Relaxed structures: Mo2S2SeTe

Biaxial strain was applied to Mo2S2SeTe in the (0001) plane. Positive strain is tensile. The atoms and the rest of the lattice relaxed, so that the only stress is the imposed one.

Mo2S2SeTe (P3m1), -0.5% biaxial strain in the (0001) plane, relaxed in rVV10:
{"group": "P3m1", "cell": {"a": 3.326, "c": 13.109}, "sites": [["Mo", "1b", "1/3", "2/3", 0.7277], ["Mo", "1c", "2/3", "1/3", 0.2655], ["S", "1b", "1/3", "2/3", 0.3821], ["S", "1c", "2/3", "1/3", 0.6126], ["Se", "1b", "1/3", "2/3", 0.1352], ["Te", "1c", "2/3", "1/3", 0.8769]]}

Mo2S2SeTe (P3m1), +0.5% biaxial strain in the (0001) plane, relaxed in rVV10:
{"group": "P3m1", "cell": {"a": 3.36, "c": 13.043}, "sites": [["Mo", "1b", "1/3", "2/3", 0.7277], ["Mo", "1c", "2/3", "1/3", 0.2655], ["S", "1b", "1/3", "2/3", 0.3819], ["S", "1c", "2/3", "1/3", 0.6129], ["Se", "1b", "1/3", "2/3", 0.1354], ["Te", "1c", "2/3", "1/3", 0.8766]]}

Mo2S2SeTe (P3m1), +1% biaxial strain in the (0001) plane, relaxed in rVV10:
{"group": "P3m1", "cell": {"a": 3.377, "c": 13.013}, "sites": [["Mo", "1b", "1/3", "2/3", 0.7278], ["Mo", "1c", "2/3", "1/3", 0.2654], ["S", "1b", "1/3", "2/3", 0.3817], ["S", "1c", "2/3", "1/3", 0.6132], ["Se", "1b", "1/3", "2/3", 0.1354], ["Te", "1c", "2/3", "1/3", 0.8765]]}

Mo2S2SeTe (P3m1), +1% biaxial strain in the (0001) plane, other dimensions held, relaxed in rVV10:
{"group": "P3m1", "cell": {"a": 3.377, "c": 13.077}, "sites": [["Mo", "1b", "1/3", "2/3", 0.7278], ["Mo", "1c", "2/3", "1/3", 0.2655], ["S", "1b", "1/3", "2/3", 0.3812], ["S", "1c", "2/3", "1/3", 0.6137], ["Se", "1b", "1/3", "2/3", 0.136], ["Te", "1c", "2/3", "1/3", 0.8759]]}
